Magnetic moments of Ho2Ni3B6 (Cmmm)

The starting structure is Materials Project mp-1095435.

Method
VASP relaxed the atoms and the lattice in PBE, with PBE PAW potentials (B, Ni_pv, Ho_3), a 520 eV cutoff, Gaussian smearing of 0.1 eV and 5×5×8 k-points along the computed cell's own vectors. The spins are collinear and spin–orbit coupling is left out, so no moment has an orbital part. An atom's moment is the part within a sphere round it, so the atoms' moments needn't add up to the cell's.

Computing times, on virtual CPUs of a shared Intel Xeon server
Method | k-points | Work | Runs | Total CPU time
PBE (VASP) | 5×5×8 | 1 cell of 11 atoms, relaxed | 6 | 2.9 h
A total includes any relaxation, mostly from another method's geometry, and further runs for band edges, spin states, other properties or references, whose cells and meshes can differ.

The 4f electrons of Ho are frozen in the core, as in Ho³⁺, so no computed moment includes theirs. By Hund's rules the free ion has 10 μB, from spin and orbit together, and a crystal's field can lower that. The PBE formation energy is against the pure elements, each relaxed by the same method, and has no fitted corrections. In a test on known compounds, such values lay typically 0.05 eV per atom from measured enthalpies, and over 0.18 in one case of ten. It doesn't show whether the crystal is stable against other compounds.

Structure
The crystal is orthorhombic (Cmmm). Its 11-atom cell in JSON:
{"lattice_angstrom": [[3.8464, -4.3154, 0.0], [3.8464, 4.3154, 0.0], [0.0, 0.0, 3.4615]], "species": ["B", "B", "B", "B", "B", "B", "Ni", "Ni", "Ni", "Ho", "Ho"], "fractional": [[0.3849, 0.0848, 0.5], [0.6151, 0.9152, 0.5], [0.0848, 0.3849, 0.5], [0.9152, 0.6151, 0.5], [0.3871, 0.3871, 0.5], [0.6129, 0.6129, 0.5], [0.0, 0.0, 0.5], [0.2274, 0.2274, 0.0], [0.7726, 0.7726, 0.0], [0.2756, 0.7244, 0.0], [0.7244, 0.2756, 0.0]]}

Spin moments in μB, without the 4f electrons of Ho, in the same order of atoms:
PBE: 0.00 0.00 0.00 0.00 0.00 0.00 0.00 0.00 0.00 0.00 0.00

Results
Net spin moment of the 11-atom cell, without the 4f electrons of Ho: PBE gives 0.00 μB
Formation energy: PBE gives −0.581 eV/atom
Volume: PBE gives 10.45 Å³ per atom

In PBE the state given has no atom with a moment of 0.1 μB or more, and no gap or one of under 0.1 eV. Its spins started with sizes of 1.5 μB on Ni. The crystal was first relaxed from a start with parallel spins, and two other patterns of signs were then tried at that geometry. Both ended with much the same moments as the first. An order that wasn't tried may lie lower. The relaxation kept the symmetry of the atoms and their starting spins. Any distortions of under 0.02 Å were then averaged out.

Experiment
The measured lattice constant c is 3.4742 Å at 300 K (Geupel et al., 2000), while PBE gives 3.461 Å. The measured lattice constant a is 7.6865 Å at 300 K (Geupel et al., 2000), while PBE gives 7.693 Å. The measured lattice constant b is 8.6679 Å at 300 K (Geupel et al., 2000), while PBE gives 8.631 Å.